Relaxed structures: PtNi3

In PtNi3, the spins of the Ni atoms were started parallel, alternating in sign from one plane of Ni to the next, or absent. The atoms, the lattice and the sizes of the moments relaxed in each state.

PtNi3 (I4/mmm), spins ferromagnetic, relaxed in r2SCAN (VASP):
{"group": "I4/mmm", "cell": {"a": 3.629, "c": 7.216}, "sites": [["Ni", "2a", 0, 0, 0], ["Ni", "4d", 0, 0.5, 0.25], ["Pt", "2b", 0, 0, 0.5]]}

PtNi3 (I4/mmm), spins ferromagnetic, relaxed in PBEsol (VASP):
{"group": "I4/mmm", "cell": {"a": 3.599, "c": 7.189}, "sites": [["Ni", "2a", 0, 0, 0], ["Ni", "4d", 0, 0.5, 0.25], ["Pt", "2b", 0, 0, 0.5]]}

PtNi3 (I4/mmm), spins alternating (100) planes, relaxed in r2SCAN (VASP):
{"group": "I4/mmm", "cell": {"a": 3.624, "c": 7.186}, "sites": [["Ni", "2a", 0, 0, 0], ["Ni", "4d", 0, 0.5, 0.25], ["Pt", "2b", 0, 0, 0.5]]}

PtNi3 (I4/mmm), spins alternating (100) planes, relaxed in PBEsol (VASP):
{"group": "I4/mmm", "cell": {"a": 3.6, "c": 7.135}, "sites": [["Ni", "2a", 0, 0, 0], ["Ni", "4d", 0, 0.5, 0.25], ["Pt", "2b", 0, 0, 0.5]]}

PtNi3 (I4/mmm), no spin, relaxed in r2SCAN (VASP):
{"group": "I4/mmm", "cell": {"a": 3.621, "c": 7.148}, "sites": [["Ni", "2a", 0, 0, 0], ["Ni", "4d", 0, 0.5, 0.25], ["Pt", "2b", 0, 0, 0.5]]}

PtNi3 (I4/mmm), no spin, relaxed in PBEsol (VASP):
{"group": "I4/mmm", "cell": {"a": 3.601, "c": 7.132}, "sites": [["Ni", "2a", 0, 0, 0], ["Ni", "4d", 0, 0.5, 0.25], ["Pt", "2b", 0, 0, 0.5]]}
